Orthorhombic Ag2CuSn from first principles

The starting structure is that of Ag3Sn (Pmmn), with 1/3 of the Ag replaced by Cu in one ordered arrangement.

We optimised the atoms and lattice with plane-wave PBEsol in GPAW, keeping the symmetry. For comparison we relaxed it with the machine-learned potential SevenNet-0.

Computing times, on virtual CPUs of a shared server
Method | k-points | One run
PBEsol (GPAW) | 8×7×6 | 2.1 min on 6 CPUs
SCAN (VASP) | 8×7×6 | not given
SevenNet-0 | n/a | under 1 s on 1 CPU
One run is the wall time to compute the 8-atom cell from scratch, at fixed geometry with those k-points, plus any analysis of its bands, orbitals and charges, which differs between methods.

The density of states is a broadened average over interpolated bands, and can be 20% or more from the value at the Fermi level itself.

Property | PBEsol | SevenNet-0
Formation energy (eV/atom) | 0.003 | 0.020
Volume per atom (Å³) | 16.78 | 17.78
Bulk modulus (GPa) | n/a | 87
Density of states at E_F (states/eV per atom) | 0.26 | n/a
Highest phonon at Γ (cm⁻¹) | n/a | 160

It has no band gap in PBEsol.

At 0 K, local-orbital PBEsol in the program SIESTA finds no imaginary vibration at the zone centre.

data_Ag2CuSn
_symmetry_space_group_name_H-M 'Pmn21'
_symmetry_Int_Tables_number 31
_cell_length_a 4.622
_cell_length_b 4.988
_cell_length_c 5.823
_cell_angle_alpha 90
_cell_angle_beta 90
_cell_angle_gamma 90
loop_
_atom_site_label
_atom_site_fract_x
_atom_site_fract_y
_atom_site_fract_z
Cu1 0 0.1701 0.7481
Ag1 0 0.6758 0.5004
Ag2 0 0.1561 0.2513
Sn1 0 0.6749 0.0002